Relaxed structures: MgZn4S5

Hydrostatic pressure was applied to MgZn4S5. The atoms and the lattice relaxed at each pressure.

MgZn4S5 (R3m), at 4 GPa, relaxed in LDA (VASP):
{"group": "R3m", "cell": {"a": 3.729, "c": 45.896}, "sites": [["Mg", "3a", 0, 0, 0.9996], ["S", "3a", 0, 0, 0.15], ["S", "3a", 0, 0, 0.3526], ["S", "3a", 0, 0, 0.5487], ["S", "3a", 0, 0, 0.7513], ["S", "3a", 0, 0, 0.9476], ["Zn", "3a", 0, 0, 0.1994], ["Zn", "3a", 0, 0, 0.4019], ["Zn", "3a", 0, 0, 0.5981], ["Zn", "3a", 0, 0, 0.8007]]}

MgZn4S5 (R3m), at 8 GPa, relaxed in LDA (VASP):
{"group": "R3m", "cell": {"a": 3.681, "c": 45.342}, "sites": [["Mg", "3a", 0, 0, 0.0006], ["S", "3a", 0, 0, 0.0523], ["S", "3a", 0, 0, 0.2487], ["S", "3a", 0, 0, 0.4512], ["S", "3a", 0, 0, 0.6474], ["S", "3a", 0, 0, 0.8499], ["Zn", "3a", 0, 0, 0.1993], ["Zn", "3a", 0, 0, 0.4019], ["Zn", "3a", 0, 0, 0.5981], ["Zn", "3a", 0, 0, 0.8006]]}

MgZn4S5 (R3m), at 16 GPa, relaxed in LDA (VASP):
{"group": "R3m", "cell": {"a": 3.605, "c": 44.446}, "sites": [["Mg", "3a", 0, 0, 0.9993], ["S", "3a", 0, 0, 0.1501], ["S", "3a", 0, 0, 0.3526], ["S", "3a", 0, 0, 0.5488], ["S", "3a", 0, 0, 0.7513], ["S", "3a", 0, 0, 0.9477], ["Zn", "3a", 0, 0, 0.1995], ["Zn", "3a", 0, 0, 0.4019], ["Zn", "3a", 0, 0, 0.5982], ["Zn", "3a", 0, 0, 0.8007]]}
